Relaxed structures: KNbO3

Biaxial strain was applied to KNbO3 in the (010) plane. Positive strain is tensile. The atoms and the rest of the lattice relaxed, so that the only stress is the imposed one.

KNbO3 (Amm2), relaxed in MS-B86bl (VASP):
{"group": "Amm2", "cell": {"a": 3.958, "b": 5.848, "c": 5.904}, "sites": [["K", "2a", 0, 0, 0.0091], ["Nb", "2b", 0.5, 0, 0.5285], ["O", "2a", 0, 0, 0.4775], ["O", "4e", 0.5, 0.2402, 0.731]]}

KNbO3 (Amm2), relaxed in optB88-vdW (CP2K):
{"group": "Amm2", "cell": {"a": 3.998, "b": 5.751, "c": 5.777}, "sites": [["K", "2a", 0, 0, 0.0046], ["Nb", "2b", 0.5, 0, 0.5191], ["O", "2a", 0, 0, 0.4826], ["O", "4e", 0.5, 0.2476, 0.7354]]}

KNbO3 (Amm2), -1.6% biaxial strain in the (010) plane, relaxed in r2SCAN (our DFT code):
{"group": "Amm2", "cell": {"a": 3.902, "b": 5.772, "c": 5.65}, "sites": [["K", "2a", 0, 0, 0.0044], ["Nb", "2b", 0.5, 0, 0.5196], ["O", "2a", 0, 0, 0.479], ["O", "4e", 0.5, 0.2455, 0.737]]}

KNbO3 (Amm2), -1.6% biaxial strain in the (010) plane, relaxed in PBEsol (our DFT code):
{"group": "Amm2", "cell": {"a": 3.898, "b": 5.745, "c": 5.612}, "sites": [["K", "2a", 0, 0, 0.0037], ["Nb", "2b", 0.5, 0, 0.5172], ["O", "2a", 0, 0, 0.4799], ["O", "4e", 0.5, 0.247, 0.7381]]}

KNbO3 (Amm2), -1.6% biaxial strain in the (010) plane, relaxed in r2SCAN+D3(BJ)-ATM (our DFT code):
{"group": "Amm2", "cell": {"a": 3.898, "b": 5.754, "c": 5.628}, "sites": [["K", "2a", 0, 0, 0.0038], ["Nb", "2b", 0.5, 0, 0.5186], ["O", "2a", 0, 0, 0.4795], ["O", "4e", 0.5, 0.2463, 0.7375]]}

KNbO3 (Amm2), -1.6% biaxial strain in the (010) plane, relaxed in MS-B86bl (VASP):
{"group": "Amm2", "cell": {"a": 3.894, "b": 5.898, "c": 5.811}, "sites": [["K", "2a", 0, 0, 0.0084], ["Nb", "2b", 0.5, 0, 0.5284], ["O", "2a", 0, 0, 0.473], ["O", "4e", 0.5, 0.2392, 0.7336]]}

KNbO3 (Amm2), -1.6% biaxial strain in the (010) plane, relaxed in optB88-vdW (CP2K):
{"group": "Amm2", "cell": {"a": 3.933, "b": 5.813, "c": 5.685}, "sites": [["K", "2a", 0, 0, 0.004], ["Nb", "2b", 0.5, 0, 0.5191], ["O", "2a", 0, 0, 0.4781], ["O", "4e", 0.5, 0.246, 0.7379]]}

KNbO3 (Amm2), -0.8% biaxial strain in the (010) plane, relaxed in r2SCAN (our DFT code):
{"group": "Amm2", "cell": {"a": 3.934, "b": 5.743, "c": 5.696}, "sites": [["K", "2a", 0, 0, 0.0048], ["Nb", "2b", 0.5, 0, 0.5197], ["O", "2a", 0, 0, 0.481], ["O", "4e", 0.5, 0.246, 0.7358]]}

KNbO3 (Amm2), -0.8% biaxial strain in the (010) plane, relaxed in PBEsol (our DFT code):
{"group": "Amm2", "cell": {"a": 3.93, "b": 5.713, "c": 5.657}, "sites": [["K", "2a", 0, 0, 0.004], ["Nb", "2b", 0.5, 0, 0.5169], ["O", "2a", 0, 0, 0.482], ["O", "4e", 0.5, 0.2475, 0.7371]]}

KNbO3 (Amm2), -0.8% biaxial strain in the (010) plane, relaxed in r2SCAN+D3(BJ)-ATM (our DFT code):
{"group": "Amm2", "cell": {"a": 3.93, "b": 5.724, "c": 5.674}, "sites": [["K", "2a", 0, 0, 0.0041], ["Nb", "2b", 0.5, 0, 0.5184], ["O", "2a", 0, 0, 0.4815], ["O", "4e", 0.5, 0.2468, 0.7365]]}

KNbO3 (Amm2), -0.8% biaxial strain in the (010) plane, relaxed in MS-B86bl (VASP):
{"group": "Amm2", "cell": {"a": 3.925, "b": 5.872, "c": 5.858}, "sites": [["K", "2a", 0, 0, 0.0087], ["Nb", "2b", 0.5, 0, 0.5284], ["O", "2a", 0, 0, 0.4753], ["O", "4e", 0.5, 0.2397, 0.7323]]}

KNbO3 (Amm2), -0.8% biaxial strain in the (010) plane, relaxed in optB88-vdW (CP2K):
{"group": "Amm2", "cell": {"a": 3.965, "b": 5.779, "c": 5.732}, "sites": [["K", "2a", 0, 0, 0.0042], ["Nb", "2b", 0.5, 0, 0.5189], ["O", "2a", 0, 0, 0.4811], ["O", "4e", 0.5, 0.2471, 0.7364]]}

KNbO3 (Amm2), +0.8% biaxial strain in the (010) plane, relaxed in r2SCAN (our DFT code):
{"group": "Amm2", "cell": {"a": 3.998, "b": 5.691, "c": 5.788}, "sites": [["K", "2a", 0, 0, 0.0056], ["Nb", "2b", 0.5, 0, 0.5201], ["O", "2a", 0, 0, 0.484], ["O", "4e", 0.5, 0.2467, 0.7337]]}

KNbO3 (Amm2), +0.8% biaxial strain in the (010) plane, relaxed in PBEsol (our DFT code):
{"group": "Amm2", "cell": {"a": 3.993, "b": 5.658, "c": 5.749}, "sites": [["K", "2a", 0, 0, 0.0048], ["Nb", "2b", 0.5, 0, 0.5172], ["O", "2a", 0, 0, 0.485], ["O", "4e", 0.5, 0.2482, 0.735]]}

KNbO3 (Amm2), +0.8% biaxial strain in the (010) plane, relaxed in r2SCAN+D3(BJ)-ATM (our DFT code):
{"group": "Amm2", "cell": {"a": 3.993, "b": 5.672, "c": 5.765}, "sites": [["K", "2a", 0, 0, 0.0049], ["Nb", "2b", 0.5, 0, 0.519], ["O", "2a", 0, 0, 0.4845], ["O", "4e", 0.5, 0.2474, 0.7343]]}

KNbO3 (Amm2), +0.8% biaxial strain in the (010) plane, relaxed in MS-B86bl (VASP):
{"group": "Amm2", "cell": {"a": 3.989, "b": 5.828, "c": 5.952}, "sites": [["K", "2a", 0, 0, 0.0096], ["Nb", "2b", 0.5, 0, 0.5288], ["O", "2a", 0, 0, 0.4793], ["O", "4e", 0.5, 0.2405, 0.7297]]}

KNbO3 (Amm2), +0.8% biaxial strain in the (010) plane, relaxed in optB88-vdW (CP2K):
{"group": "Amm2", "cell": {"a": 4.029, "b": 5.727, "c": 5.824}, "sites": [["K", "2a", 0, 0, 0.0053], ["Nb", "2b", 0.5, 0, 0.5195], ["O", "2a", 0, 0, 0.4839], ["O", "4e", 0.5, 0.248, 0.7341]]}

KNbO3 (Amm2), +1.6% biaxial strain in the (010) plane, relaxed in r2SCAN (our DFT code):
{"group": "Amm2", "cell": {"a": 4.029, "b": 5.669, "c": 5.834}, "sites": [["K", "2a", 0, 0, 0.0062], ["Nb", "2b", 0.5, 0, 0.5207], ["O", "2a", 0, 0, 0.4852], ["O", "4e", 0.5, 0.2469, 0.7325]]}

KNbO3 (Amm2), +1.6% biaxial strain in the (010) plane, relaxed in PBEsol (our DFT code):
{"group": "Amm2", "cell": {"a": 4.025, "b": 5.634, "c": 5.794}, "sites": [["K", "2a", 0, 0, 0.0054], ["Nb", "2b", 0.5, 0, 0.5178], ["O", "2a", 0, 0, 0.4861], ["O", "4e", 0.5, 0.2485, 0.7339]]}

KNbO3 (Amm2), +1.6% biaxial strain in the (010) plane, relaxed in r2SCAN+D3(BJ)-ATM (our DFT code):
{"group": "Amm2", "cell": {"a": 4.025, "b": 5.649, "c": 5.811}, "sites": [["K", "2a", 0, 0, 0.0054], ["Nb", "2b", 0.5, 0, 0.5195], ["O", "2a", 0, 0, 0.4856], ["O", "4e", 0.5, 0.2476, 0.7332]]}

KNbO3 (Amm2), +1.6% biaxial strain in the (010) plane, relaxed in MS-B86bl (VASP):
{"group": "Amm2", "cell": {"a": 4.02, "b": 5.811, "c": 6.0}, "sites": [["K", "2a", 0, 0, 0.0102], ["Nb", "2b", 0.5, 0, 0.5292], ["O", "2a", 0, 0, 0.481], ["O", "4e", 0.5, 0.2407, 0.7283]]}

KNbO3 (Amm2), +1.6% biaxial strain in the (010) plane, relaxed in optB88-vdW (CP2K):
{"group": "Amm2", "cell": {"a": 4.061, "b": 5.704, "c": 5.87}, "sites": [["K", "2a", 0, 0, 0.0061], ["Nb", "2b", 0.5, 0, 0.5201], ["O", "2a", 0, 0, 0.4851], ["O", "4e", 0.5, 0.2484, 0.7329]]}

KNbO3 (Amm2), +1.6% biaxial strain in the (010) plane, other dimensions held, relaxed in r2SCAN (our DFT code):
{"group": "Amm2", "cell": {"a": 4.029, "b": 5.716, "c": 5.834}, "sites": [["K", "2a", 0, 0, 0.0068], ["Nb", "2b", 0.5, 0, 0.5217], ["O", "2a", 0, 0, 0.4845], ["O", "4e", 0.5, 0.2457, 0.732]]}

KNbO3 (Amm2), +1.6% biaxial strain in the (010) plane, other dimensions held, relaxed in PBEsol (our DFT code):
{"group": "Amm2", "cell": {"a": 4.025, "b": 5.684, "c": 5.794}, "sites": [["K", "2a", 0, 0, 0.0061], ["Nb", "2b", 0.5, 0, 0.519], ["O", "2a", 0, 0, 0.4853], ["O", "4e", 0.5, 0.2472, 0.7333]]}

KNbO3 (Amm2), +1.6% biaxial strain in the (010) plane, other dimensions held, relaxed in r2SCAN+D3(BJ)-ATM (our DFT code):
{"group": "Amm2", "cell": {"a": 4.025, "b": 5.696, "c": 5.811}, "sites": [["K", "2a", 0, 0, 0.006], ["Nb", "2b", 0.5, 0, 0.5206], ["O", "2a", 0, 0, 0.4849], ["O", "4e", 0.5, 0.2464, 0.7327]]}

KNbO3 (Amm2), +1.6% biaxial strain in the (010) plane, other dimensions held, relaxed in MS-B86bl (VASP):
{"group": "Amm2", "cell": {"a": 4.02, "b": 5.85, "c": 6.0}, "sites": [["K", "2a", 0, 0, 0.0106], ["Nb", "2b", 0.5, 0, 0.5298], ["O", "2a", 0, 0, 0.4804], ["O", "4e", 0.5, 0.2395, 0.7281]]}

KNbO3 (Amm2), +1.6% biaxial strain in the (010) plane, other dimensions held, relaxed in optB88-vdW (CP2K):
{"group": "Amm2", "cell": {"a": 4.061, "b": 5.751, "c": 5.87}, "sites": [["K", "2a", 0, 0, 0.0067], ["Nb", "2b", 0.5, 0, 0.5211], ["O", "2a", 0, 0, 0.4844], ["O", "4e", 0.5, 0.2471, 0.7324]]}
